Tetragonal CaPtCuSi2 from first principles

This crystal was derived from CaIrCoSi2 (I-4m2) by replacing Co by Mn, then replacing Ir by Pt, then replacing Mn by Cu.

r2SCAN: meta-GGA DFT, gave the structure
HSE06: hybrid DFT, relaxed for itself
PBEsol: plane-wave DFT, relaxed for itself
PET-OMat-S: machine-learned potential, relaxed for itself

Computing times, on virtual CPUs of a shared AMD EPYC server
Method | k-points | One run
r2SCAN | 10×10×10 | 61 s on 1 CPU
PBEsol | 10×10×10 | 41 s on 1 CPU
r2SCAN (second run) | 10×10×10 | 34 s on 1 CPU
HSE06 | 8×8×8 | 51 s on 4 CPUs
PET-OMat-S | n/a | under 1 s on 1 CPU
One run is the wall time to compute the 5-atom cell from scratch, at fixed geometry with those k-points, plus any analysis of its bands, orbitals and charges, which differs between methods.

HSE06 tends to make a metal's bands too wide and its moments too large, so a GGA is often nearer to measurement. The density of states is a broadened average over interpolated bands, and can be 20% or more from the value at the Fermi level itself.

data_CaPtCuSi2
_symmetry_space_group_name_H-M 'I-4m2'
_symmetry_Int_Tables_number 119
_cell_length_a 4.113
_cell_length_b 4.113
_cell_length_c 9.891
_cell_angle_alpha 90
_cell_angle_beta 90
_cell_angle_gamma 90
loop_
_atom_site_label
_atom_site_fract_x
_atom_site_fract_y
_atom_site_fract_z
Si1 0 0 0.3792
Ca1 0 0 0
Cu1 0 0.5 0.25
Pt1 0.5 0 0.25

Formation energy (eV/atom): r2SCAN gives −0.715, HSE06 gives −0.692, PBEsol gives −0.710, PET-OMat-S gives −0.668
Volume per atom (Å³): r2SCAN gives 16.73, HSE06 gives 16.86, PBEsol gives 16.47, PET-OMat-S gives 17.01
Bulk modulus (GPa): HSE06 gives 114, PBEsol gives 119, PET-OMat-S gives 104
Density of states at E_F (states/eV per atom): r2SCAN gives 0.42, HSE06 gives 0.35, PBEsol gives 0.45
Shear modulus (GPa): HSE06 gives 54, PBEsol gives 52, PET-OMat-S gives 44
Debye temperature from elasticity (K): HSE06 gives 359, PBEsol gives 352, PET-OMat-S gives 326

It has no band gap in r2SCAN. It has none in HSE06 either.

At 0 K, r2SCAN finds no imaginary vibration at the zone centre.